Relaxed structures: Ca2ZnSn2

In Ca2ZnSn2, every Sn atom was replaced by In or Sb. Each began in the structure of Ca2ZnSn2, and the atoms and the lattice relaxed within its symmetry.

Ca2ZnSn2 (C2/m), relaxed in PBEsol (our DFT code):
{"group": "C2/m", "cell": {"a": 11.16, "b": 4.709, "c": 11.027, "beta": 117.79}, "sites": [["Ca", "4i", 0.011, 0, 0.3332], ["Ca", "4i", 0.1802, 0, 0.1035], ["Sn", "4i", 0.0244, 0.5, 0.88], ["Sn", "4i", 0.1475, 0.5, 0.5643], ["Zn", "4i", 0.2167, 0.5, 0.3475]]}

Ca2ZnSn2 (C2/m), relaxed in SG4 (VASP):
{"group": "C2/m", "cell": {"a": 11.189, "b": 4.707, "c": 11.039, "beta": 117.69}, "sites": [["Ca", "4i", 0.0098, 0, 0.3327], ["Ca", "4i", 0.1811, 0, 0.1038], ["Sn", "4i", 0.0239, 0.5, 0.88], ["Sn", "4i", 0.1475, 0.5, 0.564], ["Zn", "4i", 0.2167, 0.5, 0.3472]]}

Ca2ZnSn2 (C2/m), relaxed in r2SCAN+SOC (our DFT code):
{"group": "C2/m", "cell": {"a": 11.251, "b": 4.776, "c": 11.157, "beta": 118.19}, "sites": [["Ca", "4i", 0.0123, 0, 0.3332], ["Ca", "4i", 0.1798, 0, 0.1028], ["Sn", "4i", 0.0227, 0.5, 0.8798], ["Sn", "4i", 0.1465, 0.5, 0.5637], ["Zn", "4i", 0.2178, 0.5, 0.3501]]}

Ca2ZnSn2 (C2/m), relaxed in HSE06 (our DFT code):
{"group": "C2/m", "cell": {"a": 11.302, "b": 4.813, "c": 11.177, "beta": 118.17}, "sites": [["Ca", "4i", 0.0117, 0, 0.3323], ["Ca", "4i", 0.18, 0, 0.1019], ["Sn", "4i", 0.0224, 0.5, 0.8799], ["Sn", "4i", 0.1454, 0.5, 0.5632], ["Zn", "4i", 0.2185, 0.5, 0.3506]]}

Ca2ZnIn2 (C2/m), relaxed in PBEsol (our DFT code):
{"group": "C2/m", "cell": {"a": 11.261, "b": 4.599, "c": 11.174, "beta": 116.63}, "sites": [["Ca", "4i", 0.014, 0, 0.3378], ["Ca", "4i", 0.1864, 0, 0.106], ["In", "4i", 0.0209, 0.5, 0.8786], ["In", "4i", 0.1487, 0.5, 0.566], ["Zn", "4i", 0.2202, 0.5, 0.3414]]}

Ca2ZnIn2 (C2/m), relaxed in SG4 (VASP):
{"group": "C2/m", "cell": {"a": 11.294, "b": 4.614, "c": 11.193, "beta": 116.63}, "sites": [["Ca", "4i", 0.0129, 0, 0.3372], ["Ca", "4i", 0.1871, 0, 0.1061], ["In", "4i", 0.02, 0.5, 0.8784], ["In", "4i", 0.1487, 0.5, 0.5651], ["Zn", "4i", 0.2203, 0.5, 0.342]]}

Ca2ZnIn2 (C2/m), relaxed in r2SCAN+SOC (our DFT code):
{"group": "C2/m", "cell": {"a": 11.384, "b": 4.639, "c": 11.31, "beta": 116.86}, "sites": [["Ca", "4i", 0.0153, 0, 0.3379], ["Ca", "4i", 0.1864, 0, 0.1057], ["In", "4i", 0.0201, 0.5, 0.8789], ["In", "4i", 0.1485, 0.5, 0.567], ["Zn", "4i", 0.2209, 0.5, 0.3419]]}

Ca2ZnIn2 (C2/m), relaxed in HSE06 (our DFT code):
{"group": "C2/m", "cell": {"a": 11.475, "b": 4.701, "c": 11.319, "beta": 116.63}, "sites": [["Ca", "4i", 0.0169, 0, 0.3383], ["Ca", "4i", 0.1856, 0, 0.1032], ["In", "4i", 0.0194, 0.5, 0.8782], ["In", "4i", 0.1466, 0.5, 0.5693], ["Zn", "4i", 0.2227, 0.5, 0.3423]]}

Ca2ZnSb2 (C2/m), relaxed in PBEsol (our DFT code):
{"group": "C2/m", "cell": {"a": 11.973, "b": 4.358, "c": 11.709, "beta": 120.74}, "sites": [["Ca", "4i", 0.0566, 0, 0.8929], ["Ca", "4i", 0.1532, 0.5, 0.663], ["Sb", "4i", 0.0876, 0, 0.4179], ["Sb", "4i", 0.1796, 0.5, 0.1235], ["Zn", "4i", 0.1691, 0.5, 0.3473]]}

Ca2ZnSb2 (C2/m), relaxed in SG4 (VASP):
{"group": "C2/m", "cell": {"a": 11.91, "b": 4.373, "c": 11.684, "beta": 120.43}, "sites": [["Ca", "4i", 0.0105, 0, 0.6638], ["Ca", "4i", 0.1643, 0, 0.1086], ["Sb", "4i", 0.0556, 0.5, 0.8774], ["Sb", "4i", 0.1683, 0.5, 0.5798], ["Zn", "4i", 0.1792, 0.5, 0.3462]]}

Ca2ZnSb2 (C2/m), relaxed in r2SCAN+SOC (our DFT code):
{"group": "C2/m", "cell": {"a": 12.273, "b": 4.379, "c": 11.817, "beta": 120.38}, "sites": [["Ca", "4i", 0.0617, 0, 0.8976], ["Ca", "4i", 0.1523, 0.5, 0.6605], ["Sb", "4i", 0.0871, 0, 0.4131], ["Sb", "4i", 0.1813, 0.5, 0.1275], ["Zn", "4i", 0.172, 0.5, 0.3503]]}

Ca2ZnSb2 (C2/m), relaxed in HSE06 (our DFT code):
{"group": "C2/m", "cell": {"a": 12.347, "b": 4.392, "c": 11.839, "beta": 120.53}, "sites": [["Ca", "4i", 0.0621, 0, 0.8977], ["Ca", "4i", 0.1518, 0.5, 0.6619], ["Sb", "4i", 0.0867, 0, 0.4139], ["Sb", "4i", 0.181, 0.5, 0.1271], ["Zn", "4i", 0.1723, 0.5, 0.3512]]}
